Relaxed structures: CoPd3Ni2Si3

In CoPd3Ni2Si3, every Pd atom was replaced by Ge, Ru or Ir. Each began in the structure of CoPd3Ni2Si3, and the atoms and the lattice relaxed within its symmetry.

CoPd3Ni2Si3 (I-4m2), unstable to distortion according to a learned potential, relaxed in PBEsol (VASP):
{"group": "I-4m2", "cell": {"a": 3.908, "c": 16.514}, "sites": [["Co", "2a", 0, 0, 0], ["Ni", "4e", 0, 0, 0.334], ["Pd", "2d", 0, 0.5, 0.75], ["Pd", "4f", 0, 0.5, 0.0835], ["Si", "2c", 0, 0.5, 0.25], ["Si", "4f", 0, 0.5, 0.5821]]}

CoRu3Ni2Si3 (I-4m2), spin-polarized, unstable to distortion according to a learned potential, relaxed in PBEsol (VASP):
{"group": "I-4m2", "cell": {"a": 3.853, "c": 16.346}, "sites": [["Co", "2a", 0, 0, 0], ["Ni", "4e", 0, 0, 0.3346], ["Ru", "2d", 0, 0.5, 0.75], ["Ru", "4f", 0, 0.5, 0.0807], ["Si", "2c", 0, 0.5, 0.25], ["Si", "4f", 0, 0.5, 0.5847]]}

CoGe3Ni2Si3 (I-4m2), held on the lattice of CoPd3Ni2Si3, relaxed in PBEsol (VASP):
{"group": "I-4m2", "cell": {"a": 3.908, "c": 16.514}, "sites": [["Co", "2a", 0, 0, 0], ["Ge", "2d", 0, 0.5, 0.75], ["Ge", "4f", 0, 0.5, 0.0821], ["Ni", "4e", 0, 0, 0.3329], ["Si", "2c", 0, 0.5, 0.25], ["Si", "4f", 0, 0.5, 0.5809]]}
